Relaxed structures: BiTe

The crystal structure of BiTe was changed from P-3m1 to zinc blende or R-3m. The composition was held, and the atoms and the lattice relaxed within each structure's symmetry.

BiTe (P-3m1), relaxed in r2SCAN+D4 (VASP):
{"group": "P-3m1", "cell": {"a": 4.433, "c": 24.751}, "sites": [["Bi", "2c", 0, 0, 0.1277], ["Bi", "2d", "1/3", "2/3", 0.2908], ["Bi", "2d", "1/3", "2/3", 0.5335], ["Te", "2c", 0, 0, 0.36], ["Te", "2d", "1/3", "2/3", 0.0594], ["Te", "2d", "1/3", "2/3", 0.7902]]}

BiTe (P-3m1), relaxed in PBE+D3 (CP2K):
{"group": "P-3m1", "cell": {"a": 4.49, "c": 23.938}, "sites": [["Bi", "2c", 0, 0, 0.1249], ["Bi", "2d", "1/3", "2/3", 0.2915], ["Bi", "2d", "1/3", "2/3", 0.5349], ["Te", "2c", 0, 0, 0.3637], ["Te", "2d", "1/3", "2/3", 0.0533], ["Te", "2d", "1/3", "2/3", 0.7913]]}

BiTe (F-43m), unstable to distortion according to a learned potential, relaxed in PBE+D3(BJ) (VASP):
{"group": "F-43m", "cell": {"a": 7.134}, "sites": [["Bi", "4a", 0, 0, 0], ["Te", "4d", 0.25, 0.25, 0.75]]}

BiTe (F-43m), unstable to distortion according to a learned potential, relaxed in PBE+D3 (CP2K):
{"group": "F-43m", "cell": {"a": 7.186}, "sites": [["Bi", "4a", 0, 0, 0], ["Te", "4d", 0.25, 0.25, 0.75]]}

BiTe (R-3m), unstable to distortion according to a learned potential, relaxed in PBE+D3(BJ) (VASP):
{"group": "R-3m", "cell": {"a": 4.805, "c": 9.609}, "sites": [["Bi", "3b", 0, 0, 0.5], ["Te", "3a", 0, 0, 0]]}

BiTe (R-3m), unstable to distortion according to a learned potential, relaxed in r2SCAN+D4 (VASP):
{"group": "R-3m", "cell": {"a": 4.795, "c": 9.854}, "sites": [["Bi", "3b", 0, 0, 0.5], ["Te", "3a", 0, 0, 0]]}
